Relaxed structures: PbBiO2F

Films of PbBiO2F were cut with (001), (010) or (100) faces. Each has the bulk's composition, and bare surfaces. Indices refer to the conventional cell of the ordered crystal (P21/m). The in-plane lattice was held at the bulk's, and all atoms relaxed.

PbBiO2F (P21/m), relaxed in r2SCAN+rVV10:
{"group": "P2_1/m", "cell": {"a": 6.365, "b": 3.843, "c": 7.839, "beta": 112.98}, "sites": [["Bi", "2e", 0.2418, 0.25, 0.4464], ["F", "2e", 0.2222, 0.75, 0.6717], ["O", "2e", 0.1247, 0.25, 0.1343], ["O", "2e", 0.383, 0.75, 0.3797], ["Pb", "2e", 0.2657, 0.75, 0.0435]]}

The (001) surface of PbBiO2F (P21/m), 14.4 Å film, relaxed in HSE06:
20
Lattice="6.6349 0 0 0 3.8542 0 0 0 26.9461" pbc="T T F"
Pb 2.176 2.891 6.665
O 1.096 0.964 7.122
F 4.545 0.964 8.826
O 1.889 2.891 8.874
Bi 0.704 0.964 9.328
Bi 3.703 2.891 10.238
O 2.491 0.964 10.717
F 6.335 2.891 10.741
O 3.489 2.891 12.51
Pb 2.33 0.964 13.108
Pb 5.423 2.891 13.838
O 4.264 0.964 14.436
F 1.418 0.964 16.205
O 5.262 2.891 16.23
Bi 4.05 0.964 16.708
Bi 0.414 2.891 17.618
O 5.864 0.964 18.072
F 3.208 2.891 18.12
O 0.022 2.891 19.824
Pb 5.577 0.964 20.281

The (001) surface of PbBiO2F (P21/m), 14.4 Å film, relaxed in PBEsol:
20
Lattice="6.5647 0 0 0 3.8395 0 0 0 26.9461" pbc="T T F"
Pb 1.77 2.88 6.662
O 0.692 0.96 7.153
F 4.431 0.96 8.937
O 1.622 2.88 8.886
Bi 0.426 0.96 9.399
Bi 3.476 2.88 10.279
O 2.273 0.96 10.801
F 6.019 2.88 10.81
O 3.389 2.88 12.552
Pb 2.251 0.96 13.211
Pb 5.42 2.88 13.736
O 4.282 0.96 14.395
F 1.652 0.96 16.136
O 5.398 2.88 16.145
Bi 4.195 0.96 16.667
Bi 0.68 2.88 17.547
F 3.24 2.88 18.009
O 6.049 0.96 18.06
O 0.414 2.88 19.793
Pb 5.901 0.96 20.284

The (001) surface of PbBiO2F (P21/m), 14.4 Å film, relaxed in r2SCAN:
20
Lattice="6.5528 0 0 0 3.8538 0 0 0 26.9461" pbc="T T F"
Pb 2.405 2.89 6.75
O 1.249 0.963 7.134
F 4.332 0.963 8.681
O 1.87 2.89 8.926
Bi 0.714 0.963 9.298
Bi 3.688 2.89 10.263
O 2.47 0.963 10.73
F 6.282 2.89 10.814
O 3.438 2.89 12.522
Pb 2.261 0.963 13.121
Pb 5.396 2.89 13.825
O 4.219 0.963 14.424
F 1.375 0.963 16.133
O 5.187 2.89 16.217
Bi 3.969 0.963 16.683
Bi 0.39 2.89 17.648
O 5.787 0.963 18.02
F 3.325 2.89 18.265
O 6.408 2.89 19.812
Pb 5.252 0.963 20.196

The (001) surface of PbBiO2F (P21/m), 14.4 Å film, relaxed in r2SCAN+rVV10:
20
Lattice="6.3577 0 0 0 3.8434 0 0 0 26.9461" pbc="T T F"
Pb 2.722 2.883 6.82
O 1.502 0.961 7.141
F 4.364 0.961 8.542
O 2.009 2.883 8.95
Bi 0.874 0.961 9.239
Bi 3.802 2.883 10.31
O 2.62 0.961 10.694
F 0.004 2.883 10.963
O 3.398 2.883 12.502
Pb 2.157 0.961 13.015
Pb 5.272 2.883 13.931
O 4.031 0.961 14.444
F 1.068 0.961 15.983
O 4.809 2.883 16.253
Bi 3.627 0.961 16.636
Bi 0.197 2.883 17.707
O 5.42 0.961 17.996
F 3.065 2.883 18.404
O 5.927 2.883 19.805
Pb 4.707 0.961 20.126

The (010) surface of PbBiO2F (P21/m), 7.7 Å film, relaxed in HSE06:
20
Lattice="7.7942 -0.1056 0 -2.4473 6.1677 0 0 0 18.7591" pbc="T T F"
Pb -0.254 1.105 6.372
O 2.316 2.307 6.53
O 4.788 4.978 6.512
Bi 2.667 4.378 6.591
F 5.631 1.074 7.581
F 0.838 4.981 7.827
O 0.805 0.695 8.316
Bi 2.896 1.428 8.366
O 3.364 3.763 8.5
Pb 5.768 4.441 8.484
Pb -0.421 1.622 10.275
O 1.982 2.299 10.259
Bi 2.451 4.634 10.393
O 4.542 5.367 10.443
F 4.509 1.081 10.933
F -0.284 4.988 11.178
O 0.559 1.084 12.247
Bi 2.68 1.684 12.168
O 3.031 3.755 12.229
Pb 5.601 4.957 12.387

The (010) surface of PbBiO2F (P21/m), 7.7 Å film, relaxed in PBEsol:
20
Lattice="7.6853 -0.0002 0 -2.3315 6.1367 0 0 0 18.7591" pbc="T T F"
Pb -0.272 1.122 6.416
O 2.268 2.325 6.533
O 4.82 5.047 6.501
Bi 2.697 4.414 6.599
F 5.452 1.081 7.614
F 0.903 5.029 7.885
O 0.772 0.707 8.354
Bi 2.909 1.458 8.381
O 3.432 3.768 8.501
Pb 5.796 4.517 8.504
Pb -0.442 1.619 10.255
O 1.922 2.369 10.258
Bi 2.445 4.678 10.378
O 4.582 5.43 10.405
F 4.45 1.107 10.874
F -0.098 5.056 11.145
Bi 2.656 1.723 12.16
O 3.086 3.811 12.226
O 0.534 1.09 12.258
Pb 5.626 5.015 12.343

The (010) surface of PbBiO2F (P21/m), 7.7 Å film, relaxed in r2SCAN:
20
Lattice="7.8062 -0.0771 0 -2.4296 6.0868 0 0 0 18.7591" pbc="T T F"
Pb -0.292 1.116 6.42
O 2.322 2.254 6.533
O 4.839 4.921 6.483
Bi 2.69 4.343 6.591
F 5.592 0.886 7.675
F 0.84 4.856 7.855
O 0.783 0.684 8.338
Bi 2.905 1.385 8.389
O 3.414 3.711 8.497
Pb 5.803 4.38 8.479
Pb -0.427 1.63 10.28
O 1.963 2.298 10.262
Bi 2.472 4.625 10.37
O 4.593 5.326 10.421
F 4.536 1.154 10.904
F -0.215 5.124 11.084
Bi 2.686 1.667 12.168
O 3.054 3.756 12.226
O 0.538 1.088 12.276
Pb 5.669 4.893 12.339

The (010) surface of PbBiO2F (P21/m), 7.7 Å film, relaxed in r2SCAN+rVV10:
20
Lattice="7.8413 -0.0691 0 -2.4371 5.8764 0 0 0 18.7591" pbc="T T F"
Pb -0.301 1.164 6.463
O 2.348 2.113 6.511
O 4.856 4.766 6.452
Bi 2.7 4.212 6.568
F 5.575 0.805 7.717
F 0.805 4.594 7.83
O 0.763 0.68 8.36
Bi 2.906 1.29 8.4
Pb 5.795 4.178 8.444
O 3.42 3.578 8.47
Pb -0.391 1.629 10.315
O 1.984 2.229 10.289
Bi 2.498 4.518 10.36
O 4.642 5.128 10.399
F 4.6 1.213 10.929
F -0.171 5.003 11.042
Bi 2.704 1.595 12.191
O 3.056 3.694 12.248
O 0.548 1.041 12.307
Pb 5.705 4.643 12.296

The (100) surface of PbBiO2F (P21/m), 12.3 Å film, relaxed in HSE06:
20
Lattice="3.8542 0 0 0 7.7939 0 0 0 23.9105" pbc="T T F"
O 0.964 3.597 6.648
Pb 0.964 5.803 7.233
Bi 2.891 2.752 7.356
F 0.964 0.897 7.988
O 2.891 4.801 8.118
F 2.891 2.446 9.583
O 0.964 6.256 9.602
Bi 0.964 0.53 10.339
Pb 2.891 5.216 10.392
O 2.891 7.494 11.14
O 0.964 1.001 12.771
Pb 0.964 3.278 13.519
Bi 2.891 0.171 13.572
O 2.891 2.239 14.309
F 0.964 6.049 14.327
O 0.964 3.694 15.792
F 2.891 7.598 15.922
Bi 0.964 5.743 16.555
Pb 2.891 2.692 16.678
O 2.891 4.898 17.262

The (100) surface of PbBiO2F (P21/m), 12.3 Å film, relaxed in PBEsol:
20
Lattice="3.8395 0 0 0 7.6853 0 0 0 23.9105" pbc="T T F"
O 0.96 3.403 6.62
Pb 0.96 5.616 7.272
Bi 2.88 2.548 7.365
F 0.96 0.763 7.968
O 2.88 4.596 8.154
F 2.88 2.244 9.644
O 0.96 6.028 9.636
Bi 0.96 0.453 10.358
Pb 2.88 4.996 10.441
O 2.88 7.281 11.214
O 0.96 1.095 12.697
Pb 0.96 3.38 13.469
Bi 2.88 0.238 13.553
O 2.88 2.348 14.275
F 0.96 6.133 14.266
O 0.96 3.781 15.757
F 2.88 7.613 15.942
Bi 0.96 5.829 16.546
Pb 2.88 2.761 16.639
O 2.88 4.974 17.29

The (100) surface of PbBiO2F (P21/m), 12.3 Å film, relaxed in r2SCAN:
20
Lattice="3.8538 0 0 0 7.8062 0 0 0 23.9105" pbc="T T F"
O 0.963 3.598 6.65
Pb 0.963 5.815 7.243
Bi 2.89 2.739 7.361
F 0.963 0.902 7.989
O 2.89 4.8 8.132
F 2.89 2.439 9.601
O 0.963 6.264 9.602
Bi 0.963 0.546 10.341
Pb 2.89 5.216 10.407
O 2.89 7.504 11.147
O 0.963 1.004 12.764
Pb 0.963 3.292 13.503
Bi 2.89 0.156 13.57
O 2.89 2.244 14.308
F 0.963 6.07 14.309
O 0.963 3.708 15.778
F 2.89 7.606 15.922
Bi 0.963 5.769 16.549
Pb 2.89 2.693 16.667
O 2.89 4.911 17.261

The (100) surface of PbBiO2F (P21/m), 12.3 Å film, relaxed in r2SCAN+rVV10:
20
Lattice="3.8434 0 0 0 7.8415 0 0 0 23.9105" pbc="T T F"
O 0.961 3.607 6.722
Pb 0.961 5.826 7.309
Bi 2.883 2.748 7.433
F 0.961 0.894 8.007
O 2.883 4.808 8.203
F 2.883 2.446 9.68
O 0.961 6.282 9.65
Bi 0.961 0.544 10.357
Pb 2.883 5.24 10.467
O 2.883 7.535 11.166
O 0.961 1.012 12.745
Pb 0.961 3.307 13.443
Bi 2.883 0.161 13.553
F 0.961 6.101 14.231
O 2.883 2.265 14.26
O 0.961 3.739 15.708
F 2.883 7.653 15.904
Bi 0.961 5.799 16.477
Pb 2.883 2.721 16.601
O 2.883 4.94 17.189
